Magnetic moments of SmFe2SiC (Cmcm)

The starting structure is Materials Project mp-1206795.

Method
VASP relaxed the atoms and the lattice in PBE, with PBE PAW potentials (C, Si, Fe_pv, Sm_3), a 520 eV cutoff, Gaussian smearing of 0.1 eV and 7×4×3 k-points along the computed cell's own vectors. The spins are collinear and spin–orbit coupling is left out, so no moment has an orbital part. An atom's moment is the part within a sphere round it, so the atoms' moments needn't add up to the cell's. In a test, such moments on V to Ni lay typically 0.2 to 0.4 μB from measured ordered moments. In a test, a search of spin orders like the one below ended with antiparallel spins for three in four known antiferromagnets, and with parallel ones for seven in eight ferromagnets.

Computing times, on virtual CPUs of a shared server
Method | k-points | Work | Runs | Total CPU time
PBE (VASP) | 7×4×3 | 1 cell of 20 atoms, relaxed | 7 | 2.7 h
A total includes any relaxation, mostly from another method's geometry, and further runs for band edges, spin states, other properties or references, whose cells and meshes can differ.

The 4f electrons of Sm are frozen in the core, as in Sm³⁺, so no computed moment includes theirs. By Hund's rules the free ion has 0.71 μB, from spin and orbit together, and a crystal's field can lower that. The PBE formation energy is against the pure elements, each relaxed by the same method, and has no fitted corrections. In a test on known compounds, such values lay typically 0.05 eV per atom from measured enthalpies, and over 0.18 in one case of ten. It doesn't show whether the crystal is stable against other compounds.

Structure
The crystal is orthorhombic (Cmcm). Its 20-atom cell in JSON:
{"lattice_angstrom": [[3.8414, 0.0, 0.0], [0.0, 0.0, 6.7941], [0.0, -10.4605, 0.0]], "species": ["C", "C", "C", "C", "Si", "Si", "Si", "Si", "Fe", "Fe", "Fe", "Fe", "Fe", "Fe", "Fe", "Fe", "Sm", "Sm", "Sm", "Sm"], "fractional": [[0.0, 0.0, 0.0], [0.0, 0.5, 0.0], [0.5, 0.0, 0.5], [0.5, 0.5, 0.5], [0.5, 0.25, 0.7715], [0.5, 0.75, 0.2285], [0.0, 0.25, 0.2715], [0.0, 0.75, 0.7285], [0.5, 0.063, 0.3342], [0.5, 0.937, 0.6658], [0.5, 0.563, 0.6658], [0.5, 0.437, 0.3342], [0.0, 0.063, 0.8342], [0.0, 0.937, 0.1658], [0.0, 0.563, 0.1658], [0.0, 0.437, 0.8342], [0.5, 0.25, 0.0519], [0.5, 0.75, 0.9481], [0.0, 0.25, 0.5519], [0.0, 0.75, 0.4481]]}

Spin moments in μB, without the 4f electrons of Sm, in the same order of atoms:
PBE: 0.00 0.00 0.00 0.00 0.04 −0.04 −0.04 0.04 0.78 −0.78 −0.78 0.78 −0.78 0.78 0.78 −0.78 −0.02 0.02 0.02 −0.02

Results
Property | Method and value
Net spin moment of the 20-atom cell, without the 4f electrons of Sm | PBE gives 0.00 μB
Formation energy | PBE gives −0.474 eV/atom
Volume | PBE gives 13.65 Å³ per atom

In PBE the state given has antiparallel spins that cancel, and no gap or one of under 0.1 eV. Its spins started with sizes of 3 μB on Fe. The cell was doubled to hold this order. The crystal was first relaxed from a start with parallel spins, and two other patterns of signs were then tried at that geometry. The lower lay 6 meV per atom of Fe below the first state, so it was relaxed in its turn and is the one given. The first had parallel spins, with a net moment of 4.14 μB for this cell. So small a difference leaves the true order open. The relaxation kept the symmetry of the atoms and their starting spins. Any distortions of under 0.02 Å were then averaged out.